Crystal record: Na2ZnV2O7 (P-421m)

The starting structure is Materials Project mp-557323.

Method
VASP relaxed the atoms and the lattice in PBE+U, with PBE PAW potentials (O, Na_pv, V_pv, Zn), a 520 eV cutoff, Gaussian smearing of 0.05 eV, U = 3.25 eV on V d and 3×3×4 k-points along the computed cell's own vectors. r2SCAN was run once at that geometry, with no U, from the same starting spins. The spins are collinear and spin–orbit coupling is left out, so no moment has an orbital part. An atom's moment is the part within a sphere round it, so the atoms' moments needn't add up to the cell's.

Computing times, on virtual CPUs of a shared server
Method | k-points | Work | Runs | Total CPU time
PBE+U (VASP) | 3×3×4 | 1 cell of 24 atoms, relaxed | 4 | 71 min
r2SCAN (VASP) | 3×3×4 | 1 cell of 24 atoms, fixed geometry | 1 | 35 min
A total includes any relaxation, mostly from another method's geometry, and further runs for band edges, spin states, other properties or references, whose cells and meshes can differ.

The PBE+U formation energy is against the pure elements, each relaxed by the same method but with no U on V. It includes the fitted corrections of Wang et al. (2021) that the Materials Project uses: −0.687 eV for each O and −1.700 eV for each V. In a test on known compounds, such values lay typically 0.05 eV per atom from measured enthalpies, and over 0.18 in one case of ten. It doesn't show whether the crystal is stable against other compounds.

Results
Net spin moment of the 24-atom cell: PBE+U gives 0.00 μB, r2SCAN gives 0.01 μB
Formation energy: PBE+U gives −2.274 eV/atom
Volume: PBE+U gives 15.34 Å³ per atom

In PBE+U the state given has no atom with a moment of 0.1 μB or more, and a gap at the computed k-points. Its spins started with sizes of 3 μB on V. The crystal was first relaxed from a start with parallel spins, and two other patterns of signs were then tried at that geometry. Both ended with much the same moments as the first. An order that wasn't tried may lie lower. The relaxation kept the symmetry of the atoms and their starting spins. Any distortions of under 0.02 Å were then averaged out.

Structure
The crystal is tetragonal (P-421m). Its 24-atom cell in JSON:
{"lattice_angstrom": [[8.4077, 0.0, 0.0], [0.0, 8.4077, 0.0], [0.0, 0.0, 5.2085]], "species": ["O", "O", "O", "O", "O", "O", "O", "O", "O", "O", "O", "O", "O", "O", "Na", "Na", "Na", "Na", "V", "V", "V", "V", "Zn", "Zn"], "fractional": [[0.6479, 0.8521, 0.753], [0.0, 0.5, 0.8004], [0.8291, 0.9045, 0.204], [0.4045, 0.3291, 0.204], [0.1479, 0.6479, 0.247], [0.1709, 0.0955, 0.204], [0.8521, 0.3521, 0.247], [0.5, 0.0, 0.1996], [0.5955, 0.6709, 0.204], [0.6709, 0.4045, 0.796], [0.9045, 0.1709, 0.796], [0.3521, 0.1479, 0.753], [0.3291, 0.5955, 0.796], [0.0955, 0.8291, 0.796], [0.167, 0.333, 0.4941], [0.333, 0.833, 0.5059], [0.667, 0.167, 0.5059], [0.833, 0.667, 0.4941], [0.1449, 0.6449, 0.925], [0.6449, 0.8551, 0.075], [0.3551, 0.1449, 0.075], [0.8551, 0.3551, 0.925], [0.0, 0.0, 0.0], [0.5, 0.5, 0.0]]}

Spin moments in μB, in the same order of atoms:
PBE+U: 0.00 0.00 0.00 0.00 0.00 0.00 0.00 0.00 0.00 0.00 0.00 0.00 0.00 0.00 0.00 0.00 0.00 0.00 0.00 0.00 0.00 0.00 0.00 0.00
r2SCAN: 0.00 0.00 0.00 0.00 0.00 0.00 0.00 0.00 0.00 0.00 0.00 0.00 0.00 0.00 0.00 0.00 0.00 0.00 0.00 0.00 0.00 0.00 0.00 0.00

Experiment
The measured lattice constant a is 8.2711 Å (Tyutyunnik et al., 2005), while PBE+U gives 8.408 Å. The measured lattice constant c is 5.1132 Å (Tyutyunnik et al., 2005), while PBE+U gives 5.209 Å.